Relaxed structures: CaNi3Sb2

Films of CaNi3Sb2 with (100) faces were cut to different thicknesses. Each has the bulk's composition, and bare surfaces. Indices refer to the conventional cell of the ordered crystal (C2/m). The in-plane lattice was held at the bulk's, and all atoms relaxed.

CaNi3Sb2 (C2/m), relaxed in PBEsol:
{"group": "C2/m", "cell": {"a": 15.88, "b": 4.197, "c": 7.353, "beta": 116.64}, "sites": [["Ca", "4i", 0.1516, 0, 0.0883], ["Ni", "4i", 0.0041, 0, 0.347], ["Ni", "4i", 0.0859, 0.5, 0.6239], ["Ni", "4i", 0.1998, 0.5, 0.468], ["Sb", "4i", 0.0296, 0.5, 0.2192], ["Sb", "4i", 0.1794, 0, 0.6638]]}

The (100) surface of CaNi3Sb2 (C2/m), 7.1 Å film, relaxed in r2SCAN:
12
Lattice="4.2095 0 0 0 7.4379 0 0 0 18.6725" pbc="T T F"
Sb 2.105 0.039 6.388
Ni 0 6.154 6.583
Ca 2.105 2.962 7.477
Ni 0 0.457 8.184
Sb 0 5.026 8.728
Ni 2.105 6.359 8.652
Sb 0 2.176 9.944
Ni 2.105 0.843 10.02
Ni 0 6.745 10.489
Ca 2.105 4.241 11.196
Ni 0 1.048 12.09
Sb 2.105 7.163 12.285

The (100) surface of CaNi3Sb2 (C2/m), 7.1 Å film, relaxed in PBEsol:
12
Lattice="4.1972 0 0 0 7.3525 0 0 0 18.6725" pbc="T T F"
Sb 2.099 7.344 6.466
Ni 0 6 6.611
Ca 2.099 2.958 7.444
Ni 0 0.43 8.178
Ni 2.099 6.233 8.732
Sb 0 4.939 8.776
Ni 2.099 0.887 9.941
Sb 0 2.181 9.897
Ni 0 6.689 10.494
Ca 2.099 4.161 11.229
Ni 0 1.119 12.061
Sb 2.099 7.128 12.206

The (100) surface of CaNi3Sb2 (C2/m), 14.2 Å film, relaxed in r2SCAN:
24
Lattice="4.2095 0 0 0 7.4379 0 0 0 25.7694" pbc="T T F"
Sb 2.105 7.174 6.249
Ni 0 5.671 6.609
Ca 2.105 2.707 7.343
Ni 0 0.233 7.833
Ni 2.105 5.403 7.92
Sb 0 5.099 9.058
Ni 2.105 0.189 9.313
Sb 0 1.811 9.701
Ni 0 6.912 10.713
Ca 2.105 4.041 11.339
Sb 2.105 7.376 11.991
Ni 0 1.535 12.164
Ni 2.105 1.831 13.605
Sb 0 3.427 13.778
Ca 0 6.763 14.431
Ni 2.105 3.892 15.057
Sb 2.105 1.554 16.068
Ni 0 3.177 16.456
Sb 2.105 5.705 16.712
Ni 0 5.4 17.849
Ni 2.105 3.133 17.936
Ca 0 0.659 18.426
Ni 2.105 5.132 19.161
Sb 0 3.629 19.521

The (100) surface of CaNi3Sb2 (C2/m), 14.2 Å film, relaxed in PBEsol:
24
Lattice="4.1972 0 0 0 7.3525 0 0 0 25.7694" pbc="T T F"
Sb 2.099 6.951 6.301
Ni 0 5.44 6.669
Ca 2.099 2.568 7.347
Ni 0 0.106 7.873
Ni 2.099 5.219 7.991
Sb 0 4.944 9.128
Ni 2.099 0.088 9.338
Sb 0 1.717 9.71
Ni 0 6.755 10.766
Ca 2.099 3.951 11.361
Sb 2.099 7.279 11.999
Ni 0 1.506 12.171
Ni 2.099 1.821 13.598
Sb 0 3.4 13.771
Ca 0 6.728 14.408
Ni 2.099 3.924 15.003
Sb 2.099 1.61 16.06
Ni 0 3.239 16.431
Sb 2.099 5.736 16.641
Ni 0 5.461 17.778
Ni 2.099 3.22 17.896
Ca 0 0.759 18.423
Ni 2.099 5.24 19.1
Sb 0 3.728 19.468

The (100) surface of CaNi3Sb2 (C2/m), 21.3 Å film, relaxed in r2SCAN:
36
Lattice="4.2095 0 0 0 7.4379 0 0 0 32.8662" pbc="T T F"
Sb 2.105 7.253 6.249
Ni 0 5.752 6.601
Ca 2.105 2.781 7.327
Ni 0 0.314 7.805
Ni 2.105 5.474 7.912
Sb 0 5.113 9.036
Ni 2.105 0.271 9.28
Sb 0 1.878 9.681
Ni 0 6.96 10.652
Ca 2.105 4.074 11.369
Sb 2.105 7.423 11.929
Ni 0 1.575 12.139
Ni 2.105 1.848 13.588
Sb 0 3.436 13.83
Ca 0 6.748 14.31
Ni 2.105 3.784 15.206
Sb 2.105 1.194 16.017
Ni 0 2.336 16.299
Ni 0 4.63 16.567
Sb 2.105 5.772 16.849
Ni 2.105 3.182 17.661
Ca 0 0.219 18.556
Sb 0 3.531 19.036
Ni 2.105 5.118 19.278
Ni 0 5.391 20.728
Sb 2.105 6.981 20.937
Ca 2.105 2.893 21.497
Ni 0 0.006 22.214
Sb 0 5.088 23.186
Ni 2.105 6.696 23.586
Sb 0 1.853 23.83
Ni 2.105 1.492 24.954
Ni 0 6.653 25.061
Ca 2.105 4.185 25.539
Ni 0 1.215 26.265
Sb 2.105 7.151 26.618

The (100) surface of CaNi3Sb2 (C2/m), 21.3 Å film, relaxed in PBEsol:
36
Lattice="4.1972 0 0 0 7.3525 0 0 0 32.8662" pbc="T T F"
Sb 2.099 6.971 6.313
Ni 0 5.462 6.679
Ca 2.099 2.589 7.343
Ni 0 0.135 7.863
Ni 2.099 5.234 7.999
Sb 0 4.927 9.13
Ni 2.099 0.117 9.321
Sb 0 1.736 9.705
Ni 0 6.764 10.734
Ca 2.099 3.949 11.411
Sb 2.099 7.291 11.957
Ni 0 1.518 12.165
Ni 2.099 1.804 13.591
Sb 0 3.363 13.864
Ca 0 6.674 14.319
Ni 2.099 3.743 15.206
Sb 2.099 1.176 16.008
Ni 0 2.292 16.369
Ni 0 4.594 16.497
Sb 2.099 5.711 16.858
Ni 2.099 3.143 17.661
Ca 0 0.213 18.547
Sb 0 3.523 19.002
Ni 2.099 5.082 19.276
Ni 0 5.368 20.702
Sb 2.099 6.948 20.909
Ca 2.099 2.938 21.455
Ni 0 0.123 22.133
Sb 0 5.15 23.161
Ni 2.099 6.77 23.545
Sb 0 1.96 23.736
Ni 2.099 1.653 24.868
Ni 0 6.752 25.004
Ca 2.099 4.297 25.523
Ni 0 1.425 26.188
Sb 2.099 7.268 26.553
